Crystal record: Pt2Cu3Al3 (P-62m)

Pt2Cu3Al3 was modelled from Ni2Cu3Al3 (P-62m) by replacing Ni by Pt.

Method
r2SCAN: meta-GGA DFT (our DFT code), gave the structure
PBEsol: plane-wave DFT (our DFT code), relaxed for itself
SevenNet-l3i5: machine-learned potential, relaxed for itself

Computing times, on virtual CPUs of a shared AMD EPYC server
Method | k-points | One run
r2SCAN (our DFT code) | 7×7×15 | 75 s on 1 CPU
PBEsol (our DFT code) | 7×7×15 | 45 s on 1 CPU
revTPSS (VASP) | 7×7×15 | not given
SCAN+rVV10 (VASP) | 7×7×15 | not given
HSE12s (our DFT code) | 6×6×12 | 59 s on 8 CPUs
HSE06 (our DFT code) | 6×6×12 | 54 s on 8 CPUs
SevenNet-l3i5 | n/a | under 1 s on 1 CPU
One run is the wall time to compute the 8-atom cell from scratch, at fixed geometry with those k-points, plus any analysis of its bands, orbitals and charges, which differs between methods.

The resistivity is only the part that phonons cause in a perfect, ordered crystal, by the Boltzmann equation with harmonic phonons and no thermal expansion. In tests, half of 74 compounds measured 1.1 to 2 times r2SCAN's value, or 1.2 to 2.1 times PBEsol's, in part from their defects. A quarter measured more, carbides often several times as much, and a few about a third less than was computed. Spin-orbit coupling is left out, and can matter with Pt: in tests with Ta, W, Re, Ir and Pt, leaving it out put the resistivity 4 to 36% low. The mean over directions is the inverse of the mean conductivity, and is near a polycrystal's value.

Structure
{"space_group": "P-62m (No. 189)", "abc_angstrom": [6.816, 6.816, 2.778], "angles": [90, 90, 120], "sites": [["Al", "3g", 0, 0.3783, 0.5], ["Pt", "2c", 0.3333, 0.6667, 0], ["Cu", "3f", 0, 0.7866, 0]]}

Properties
Property | r2SCAN | PBEsol | SevenNet-l3i5
Formation energy (eV/atom) | −0.560 | −0.525 | −0.552
Volume per atom (Å³) | 13.97 | 13.85 | 14.38
Resistivity from phonons at 300 K (mean over directions), in μΩ cm | 11.9 | 11.6 | n/a
Bulk modulus (GPa) | n/a | 163 | 112

It has no band gap in r2SCAN. It has none in HSE12s or HSE06 either.

Stability
At 0 K, r2SCAN finds no imaginary vibration in a supercell of 160 atoms.